Relaxed structures: LaPtGe

Superlattices of LaPtGe and LaPtSi were built with (001) interfaces. Each has n planes of Ge and then n of Si, and n was varied. Indices refer to the conventional cell of the ordered crystal (I41md). Each stands free: its atoms and lattice relaxed, so the two kinds of layer share one in-plane lattice. The two pure crystals are given unstrained, in the same structure.

LaPtGe (I41md), relaxed in r2SCAN (VASP):
{"group": "I4_1md", "cell": {"a": 4.29, "c": 15.023}, "sites": [["Ge", "4a", 0, 0, 0.0809], ["La", "4a", 0, 0, 0.5006], ["Pt", "4a", 0, 0, 0.9145]]}

La2Pt2SiGe (Imm2), 1 + 1 superlattice, relaxed in PBE (VASP):
{"group": "Imm2", "cell": {"a": 4.261, "b": 4.325, "c": 14.871}, "sites": [["Ge", "2a", 0, 0, 0.0798], ["La", "2a", 0, 0, 0.5018], ["La", "2b", 0, 0.5, 0.7497], ["Pt", "2a", 0, 0, 0.9081], ["Pt", "2b", 0, 0.5, 0.1701], ["Si", "2b", 0, 0.5, 0.3325]]}

La2Pt2SiGe (Pmm2), 2 + 2 superlattice, relaxed in PBE (VASP):
{"group": "Pmm2", "cell": {"a": 4.279, "b": 4.288, "c": 14.924}, "sites": [["Ge", "1a", 0, 0, 0.917], ["Ge", "1b", 0, 0.5, 0.1727], ["La", "1a", 0, 0, 0.4998], ["La", "1b", 0, 0.5, 0.7478], ["La", "1c", 0.5, 0, 0.2523], ["La", "1d", 0.5, 0.5, 0.0009], ["Pt", "1a", 0, 0, 0.0852], ["Pt", "1b", 0, 0.5, 0.3434], ["Pt", "1c", 0.5, 0, 0.8264], ["Pt", "1d", 0.5, 0.5, 0.5854], ["Si", "1c", 0.5, 0, 0.6646], ["Si", "1d", 0.5, 0.5, 0.4205]]}

LaPtSi (I41md), relaxed in r2SCAN (VASP):
{"group": "I4_1md", "cell": {"a": 4.278, "c": 14.569}, "sites": [["La", "4a", 0, 0, 0.5013], ["Pt", "4a", 0, 0, 0.9132], ["Si", "4a", 0, 0, 0.0815]]}
